Relaxed structures: Ta3Nb2N5

The amount of C in Ta3Nb2N5 was varied, by putting it in place of one N atom (next to 6 Nb) in cells of 30 and 10 atoms. In each cell the atoms and the lattice relaxed.

Ta3Nb2N5 (P-6m2), relaxed in r2SCAN:
{"group": "P-6m2", "cell": {"a": 2.943, "c": 14.41}, "sites": [["N", "1f", "2/3", "1/3", 0.5], ["N", "2i", "2/3", "1/3", 0.0999], ["N", "2i", "2/3", "1/3", 0.2991], ["Nb", "2g", 0, 0, 0.4001], ["Ta", "1a", 0, 0, 0], ["Ta", "2g", 0, 0, 0.2001]]}

Ta3Nb2N5 (P-6m2), relaxed in r2SCAN+rVV10:
{"group": "P-6m2", "cell": {"a": 2.937, "c": 14.388}, "sites": [["N", "1f", "2/3", "1/3", 0.5], ["N", "2i", "2/3", "1/3", 0.0999], ["N", "2i", "2/3", "1/3", 0.299], ["Nb", "2g", 0, 0, 0.4], ["Ta", "1a", 0, 0, 0], ["Ta", "2g", 0, 0, 0.2001]]}

Ta3Nb2N5 (P-6m2), relaxed in HSE06:
{"group": "P-6m2", "cell": {"a": 2.93, "c": 14.345}, "sites": [["N", "1f", "2/3", "1/3", 0.5], ["N", "2i", "2/3", "1/3", 0.1001], ["N", "2i", "2/3", "1/3", 0.2999], ["Nb", "2g", 0, 0, 0.4003], ["Ta", "1a", 0, 0, 0], ["Ta", "2g", 0, 0, 0.2004]]}

C substituting for N (next to 6 Nb) in Ta3Nb2N5 (P-6m2), 6.67% C, relaxed in r2SCAN:
{"group": "P-62m", "cell": {"a": 5.108, "c": 14.392}, "sites": [["C", "1b", 0, 0, 0.5], ["N", "2d", "1/3", "2/3", 0.5], ["N", "2e", 0, 0, 0.0997], ["N", "2e", 0, 0, 0.2984], ["N", "4h", "1/3", "2/3", 0.0998], ["N", "4h", "1/3", "2/3", 0.2979], ["Nb", "6i", 0, 0.3336, 0.4004], ["Ta", "3f", 0, 0.3333, 0], ["Ta", "6i", 0, 0.3333, 0.2002]]}

C substituting for N (next to 6 Nb) in Ta3Nb2N5 (P-6m2), 6.67% C, relaxed in PBEsol:
{"group": "P-62m", "cell": {"a": 5.082, "c": 14.312}, "sites": [["C", "1b", 0, 0, 0.5], ["N", "2d", "1/3", "2/3", 0.5], ["N", "2e", 0, 0, 0.0999], ["N", "2e", 0, 0, 0.299], ["N", "4h", "1/3", "2/3", 0.0999], ["N", "4h", "1/3", "2/3", 0.2984], ["Nb", "6i", 0, 0.3338, 0.4005], ["Ta", "3f", 0, 0.3333, 0], ["Ta", "6i", 0, 0.3333, 0.2004]]}

C substituting for N (next to 6 Nb) in Ta3Nb2N5 (P-6m2), 6.67% C, relaxed in r2SCAN+rVV10:
{"group": "P-62m", "cell": {"a": 5.098, "c": 14.371}, "sites": [["C", "1b", 0, 0, 0.5], ["N", "2d", "1/3", "2/3", 0.5], ["N", "2e", 0, 0, 0.0997], ["N", "2e", 0, 0, 0.2984], ["N", "4h", "1/3", "2/3", 0.0997], ["N", "4h", "1/3", "2/3", 0.2979], ["Nb", "6i", 0, 0.6663, 0.4004], ["Ta", "3f", 0, 0.6667, 0], ["Ta", "6i", 0, 0.6667, 0.2002]]}

C substituting for N (next to 6 Nb) in Ta3Nb2N5 (P-6m2), 6.67% C, relaxed in HSE06:
{"group": "P-62m", "cell": {"a": 5.088, "c": 14.333}, "sites": [["C", "1b", 0, 0, 0.5], ["N", "2d", "1/3", "2/3", 0.5], ["N", "2e", 0, 0, 0.0998], ["N", "2e", 0, 0, 0.2991], ["N", "4h", "1/3", "2/3", 0.0999], ["N", "4h", "1/3", "2/3", 0.2985], ["Nb", "6i", 0, 0.3337, 0.4006], ["Ta", "3f", 0, 0.3333, 0], ["Ta", "6i", 0, 0.3333, 0.2005]]}

C substituting for N (next to 6 Nb) in Ta3Nb2N5 (P-6m2), 20% C, relaxed in r2SCAN:
10
Lattice="2.9619 0 0 -1.4809 2.5651 0 0 0 14.3813" pbc="T T T"
Ta 0 0 0
N 1.481 0.855 1.432
Ta 0 0 2.879
N 1.481 0.855 4.266
Nb 0 0 5.77
C 1.481 0.855 7.191
Nb 0 0 8.611
N 1.481 0.855 10.116
Ta 0 0 11.503
N 1.481 0.855 12.949

C substituting for N (next to 6 Nb) in Ta3Nb2N5 (P-6m2), 20% C, relaxed in PBEsol:
10
Lattice="2.9458 0 0 -1.4729 2.5512 0 0 0 14.3058" pbc="T T T"
Ta 0 0 0
N 1.473 0.85 1.426
Ta 0 0 2.865
N 1.473 0.85 4.249
Nb 0 0 5.737
C 1.473 0.85 7.153
Nb 0 0 8.569
N 1.473 0.85 10.057
Ta 0 0 11.441
N 1.473 0.85 12.88

C substituting for N (next to 6 Nb) in Ta3Nb2N5 (P-6m2), 20% C, relaxed in r2SCAN+rVV10:
10
Lattice="2.9557 0 0 -1.4779 2.5597 0 0 0 14.36" pbc="T T T"
Ta 0 0 0
N 1.478 0.853 1.43
Ta 0 0 2.874
N 1.478 0.853 4.26
Nb 0 0 5.761
C 1.478 0.853 7.18
Nb 0 0 8.599
N 1.478 0.853 10.1
Ta 0 0 11.486
N 1.478 0.853 12.93

C substituting for N (next to 6 Nb) in Ta3Nb2N5 (P-6m2), 20% C, relaxed in HSE06:
10
Lattice="2.9502 0 0 -1.4751 2.555 0 0 0 14.3111" pbc="T T T"
Ta 0 0 0
N 1.475 0.852 1.429
Ta 0 0 2.87
N 1.475 0.852 4.259
Nb 0 0 5.747
C 1.475 0.852 7.156
Nb 0 0 8.564
N 1.475 0.852 10.052
Ta 0 0 11.441
N 1.475 0.852 12.882
